Relaxed structures: In6Ga2P3As5

One point defect at a time was put into In6Ga2P3As5: Ga-on-P antisite (next to 2 Ga and 2 In); Ga vacancy (next to 1 As and 3 P). The perfect cell has 32 atoms. Its lattice was held, and the atoms relaxed.

In6Ga2P3As5 (P1), relaxed in r2SCAN:
32
Lattice="-6.9397 2.0897 -0.0031 0 8.359 0 2.5172 4.1795 -14.3083" pbc="T T T"
In -3.802 8.359 -13.022
In -3.802 12.539 -13.022
As -1.232 8.36 -12.432
As -1.232 12.539 -12.432
Ga -0.666 6.27 -11.175
Ga -0.666 10.449 -11.175
As 1.747 6.269 -10.795
As 1.747 10.448 -10.795
In -4.449 6.268 -9.422
In -4.449 10.448 -9.422
As -1.856 6.269 -9.011
As -1.856 10.449 -9.011
In -1.274 4.179 -7.517
In -1.274 8.359 -7.517
As -5.621 6.269 -7.089
As -5.621 10.449 -7.089
In -4.958 4.179 -5.68
In -4.958 8.359 -5.68
P -2.43 4.18 -5.207
P -2.43 8.359 -5.207
Ga -1.844 2.09 -4.058
Ga -1.844 6.269 -4.058
P 0.49 2.09 -3.597
P 0.49 6.269 -3.597
In -5.762 6.269 -2.3
In -5.762 10.449 -2.3
As -3.135 2.09 -1.942
As -3.135 6.269 -1.942
In -2.495 4.179 -0.473
In -2.495 8.359 -0.473
P -6.92 6.27 -0.041
P -6.92 10.449 -0.041

In6Ga2P3As5 (P1), relaxed in PBEsol:
32
Lattice="-6.9145 2.0826 -0.002 0 8.3302 0 2.5103 4.1651 -14.2562" pbc="T T T"
In -3.786 8.331 -12.979
In -3.786 12.496 -12.979
As -1.225 8.332 -12.39
As -1.225 12.497 -12.39
Ga -0.664 6.249 -11.136
Ga -0.664 10.414 -11.136
As 1.745 6.247 -10.758
As 1.745 10.412 -10.758
In -4.43 6.247 -9.385
In -4.43 10.412 -9.385
As -1.847 6.247 -8.974
As -1.847 10.413 -8.974
In -1.272 4.164 -7.482
In -1.272 8.33 -7.482
As -5.601 6.247 -7.06
As -5.601 10.413 -7.06
In -4.936 4.165 -5.654
In -4.936 8.33 -5.654
P -2.42 4.165 -5.185
P -2.42 8.33 -5.185
Ga -1.836 2.082 -4.047
Ga -1.836 6.247 -4.047
P 0.491 2.083 -3.583
P 0.491 6.248 -3.583
In -5.741 6.248 -2.291
In -5.741 10.413 -2.291
As -3.125 2.083 -1.936
As -3.125 6.248 -1.936
In -2.486 4.165 -0.472
In -2.486 8.33 -0.472
P -6.896 6.248 -0.042
P -6.896 10.414 -0.042

In6Ga2P3As5 (P1), relaxed in r2SCAN+D4:
32
Lattice="-6.9156 2.082 -0.0032 0 8.3281 0 2.5081 4.1641 -14.2586" pbc="T T T"
In -3.789 8.328 -12.977
In -3.789 12.493 -12.977
As -1.228 8.329 -12.389
As -1.228 12.493 -12.389
Ga -0.664 6.246 -11.138
Ga -0.664 10.41 -11.138
As 1.74 6.246 -10.758
As 1.74 10.41 -10.758
In -4.433 6.246 -9.389
In -4.433 10.41 -9.389
As -1.849 6.246 -8.981
As -1.849 10.41 -8.981
In -1.27 4.163 -7.491
In -1.27 8.328 -7.491
As -5.601 6.246 -7.064
As -5.601 10.41 -7.064
In -4.94 4.164 -5.659
In -4.94 8.328 -5.659
P -2.421 4.164 -5.188
P -2.421 8.328 -5.188
Ga -1.838 2.082 -4.045
Ga -1.838 6.246 -4.045
P 0.487 2.082 -3.584
P 0.487 6.246 -3.584
In -5.742 6.246 -2.292
In -5.742 10.41 -2.292
As -3.125 2.082 -1.937
As -3.125 6.246 -1.937
In -2.488 4.164 -0.472
In -2.488 8.328 -0.472
P -6.896 6.247 -0.041
P -6.896 10.411 -0.041

A neutral Ga-on-P antisite (next to 2 Ga and 2 In) in In6Ga2P3As5 (P1), 32-atom cell, spin-polarized, relaxed in r2SCAN:
32
Lattice="-6.9397 2.0897 -0.0031 0 8.359 0 2.5172 4.1795 -14.3083" pbc="T T T"
In -3.793 8.355 -13.01
In -3.798 12.547 -13.023
As -1.223 12.546 -12.47
As -1.234 8.359 -12.401
Ga -0.665 6.254 -11.189
Ga -0.662 10.472 -11.204
As 1.742 6.266 -10.792
As 1.746 10.452 -10.801
In -4.45 6.267 -9.418
In -4.46 10.451 -9.423
As -1.859 10.454 -9.059
As -1.855 6.266 -9.036
In -1.3 8.371 -7.55
In -1.301 4.172 -7.541
As -5.658 6.233 -7.109
As -5.626 10.415 -7.088
In -4.975 4.158 -5.683
In -5.005 8.311 -5.669
P -2.442 4.181 -5.225
Ga -2.424 8.376 -5.172
Ga -1.806 2.168 -4.053
Ga -1.873 6.2 -4.038
P 0.517 2.133 -3.573
P 0.469 6.262 -3.586
In -5.723 6.295 -2.264
In -5.751 10.457 -2.316
As -3.124 2.118 -1.946
As -3.111 6.247 -1.903
In -2.47 8.376 -0.495
In -2.486 4.167 -0.415
P -6.902 2.097 -0.048
P -6.913 6.267 -0.024

A neutral Ga-on-P antisite (next to 2 Ga and 2 In) in In6Ga2P3As5 (P1), 32-atom cell, spin-polarized, relaxed in PBEsol:
32
Lattice="-6.9145 2.0826 -0.002 0 8.3302 0 2.5103 4.1651 -14.2562" pbc="T T T"
In -3.778 8.323 -12.966
In -3.785 12.501 -12.982
As -1.23 8.327 -12.352
As -1.219 12.507 -12.432
Ga -0.663 10.442 -11.17
Ga -0.664 6.23 -11.144
As 1.739 6.243 -10.752
As 1.74 10.416 -10.766
In -4.43 6.243 -9.381
In -4.448 10.418 -9.384
As -1.846 6.248 -8.991
As -1.855 10.422 -9.026
In -1.3 4.157 -7.506
In -1.318 8.355 -7.51
As -5.639 6.208 -7.08
As -5.624 10.38 -7.061
In -4.95 4.139 -5.659
In -4.973 8.284 -5.656
P -2.431 4.171 -5.201
Ga -2.412 8.347 -5.132
Ga -1.789 2.166 -4.045
Ga -1.86 6.19 -4.024
P 0.524 2.127 -3.559
P 0.479 6.234 -3.58
In -5.693 6.275 -2.255
In -5.729 10.416 -2.314
As -3.112 2.11 -1.948
As -3.093 6.216 -1.89
In -2.459 8.348 -0.5
In -2.477 4.145 -0.407
P -6.877 2.088 -0.052
P -6.888 6.24 -0.026

A neutral Ga-on-P antisite (next to 2 Ga and 2 In) in In6Ga2P3As5 (P1), 32-atom cell, spin-polarized, relaxed in r2SCAN+D4:
32
Lattice="-6.9156 2.082 -0.0032 0 8.3281 0 2.5081 4.1641 -14.2586" pbc="T T T"
In -3.78 8.324 -12.966
In -3.785 12.5 -12.978
As -1.23 8.329 -12.357
As -1.218 12.5 -12.427
Ga -0.664 6.231 -11.151
Ga -0.66 10.435 -11.165
As 1.735 6.243 -10.756
As 1.74 10.414 -10.764
In -4.434 6.245 -9.385
In -4.443 10.412 -9.39
As -1.847 6.243 -9.005
As -1.851 10.415 -9.027
In -1.298 4.156 -7.514
In -1.296 8.34 -7.52
As -5.639 6.209 -7.084
As -5.606 10.374 -7.063
In -4.958 4.141 -5.663
In -4.984 8.278 -5.648
P -2.434 4.166 -5.206
Ga -2.415 8.346 -5.151
Ga -1.801 2.16 -4.04
Ga -1.869 6.179 -4.027
P 0.514 2.126 -3.561
P 0.465 6.239 -3.575
In -5.703 6.273 -2.257
In -5.731 10.418 -2.31
As -3.114 2.111 -1.941
As -3.1 6.223 -1.898
In -2.462 8.346 -0.494
In -2.479 4.151 -0.413
P -6.878 2.089 -0.049
P -6.889 6.244 -0.025

A neutral Ga vacancy (next to 1 As and 3 P) in In6Ga2P3As5 (P1), 32-atom cell, relaxed in r2SCAN:
31
Lattice="-6.9397 2.0897 -0.0031 0 8.359 0 2.5172 4.1795 -14.3083" pbc="T T T"
In -3.815 8.369 -13.055
In -3.803 12.541 -13.031
As -1.227 8.377 -12.474
As -1.223 12.528 -12.458
Ga -0.655 6.276 -11.198
Ga -0.677 10.448 -11.177
As 1.761 6.265 -10.791
As 1.745 10.451 -10.784
In -4.447 6.265 -9.385
In -4.449 10.451 -9.398
As -1.843 6.256 -8.997
As -1.849 10.445 -8.989
In -1.26 4.175 -7.436
In -1.306 8.345 -7.439
As -5.639 10.418 -7.068
As -5.596 6.28 -7.033
In -4.951 4.152 -5.629
In -4.946 8.373 -5.546
P -2.451 4.055 -5.17
P -2.422 8.413 -5.121
Ga -1.836 2.078 -4.033
P 0.335 6.272 -3.618
P 0.497 2.094 -3.547
In -5.727 6.345 -2.347
In -5.759 10.387 -2.341
As -3.044 6.307 -2.232
As -3.133 2.102 -1.913
In -2.51 4.294 -0.578
In -2.495 8.29 -0.552
P -6.921 6.286 -0.072
P -6.925 10.444 -0.056

A neutral Ga vacancy (next to 1 As and 3 P) in In6Ga2P3As5 (P1), 32-atom cell, relaxed in PBEsol:
31
Lattice="-6.9145 2.0826 -0.002 0 8.3302 0 2.5103 4.1651 -14.2562" pbc="T T T"
In -3.796 8.351 -13.022
In -3.793 12.501 -12.987
As -1.206 8.366 -12.466
As -1.217 12.478 -12.423
Ga -0.652 6.265 -11.176
Ga -0.683 10.408 -11.115
As 1.763 6.247 -10.758
As 1.742 10.414 -10.736
In -4.426 6.249 -9.336
In -4.431 10.412 -9.344
As -1.828 6.229 -8.958
As -1.842 10.387 -8.907
In -1.275 4.161 -7.371
In -1.321 8.283 -7.34
As -5.586 6.256 -6.991
As -5.622 10.37 -7.015
In -4.914 4.133 -5.592
In -4.933 8.337 -5.491
P -2.429 4.121 -5.083
P -2.417 8.277 -4.993
Ga -1.855 2.066 -4.055
P 0.26 6.245 -3.6
P 0.481 2.088 -3.538
In -5.659 6.33 -2.372
As -2.943 6.319 -2.393
In -5.753 10.346 -2.345
As -3.136 2.104 -1.919
In -2.477 4.316 -0.631
In -2.493 8.249 -0.576
P -6.874 6.276 -0.107
P 0.005 8.33 -0.06

A neutral Ga vacancy (next to 1 As and 3 P) in In6Ga2P3As5 (P1), 32-atom cell, relaxed in r2SCAN+D4:
31
Lattice="-6.9156 2.082 -0.0032 0 8.3281 0 2.5081 4.1641 -14.2586" pbc="T T T"
In -3.802 8.34 -13.014
In -3.792 12.494 -12.985
As -1.22 8.35 -12.438
As -1.219 12.479 -12.416
Ga -0.653 6.255 -11.165
Ga -0.676 10.408 -11.132
As 1.756 6.243 -10.756
As 1.739 10.411 -10.743
In -4.428 6.244 -9.352
In -4.431 10.411 -9.361
As -1.832 6.233 -8.967
As -1.84 10.402 -8.944
In -1.259 4.163 -7.399
In -1.303 8.306 -7.394
As -5.577 6.257 -7.008
As -5.616 10.378 -7.036
In -4.924 4.139 -5.604
In -4.925 8.339 -5.519
P -2.434 4.07 -5.13
P -2.409 8.348 -5.072
Ga -1.837 2.07 -4.029
P 0.309 6.247 -3.614
P 0.49 2.086 -3.537
In -5.703 6.324 -2.348
As -3.02 6.29 -2.264
In -5.746 10.345 -2.339
As -3.129 2.095 -1.911
In -2.501 4.286 -0.589
In -2.491 8.256 -0.555
P -6.897 6.266 -0.081
P -6.904 10.405 -0.058
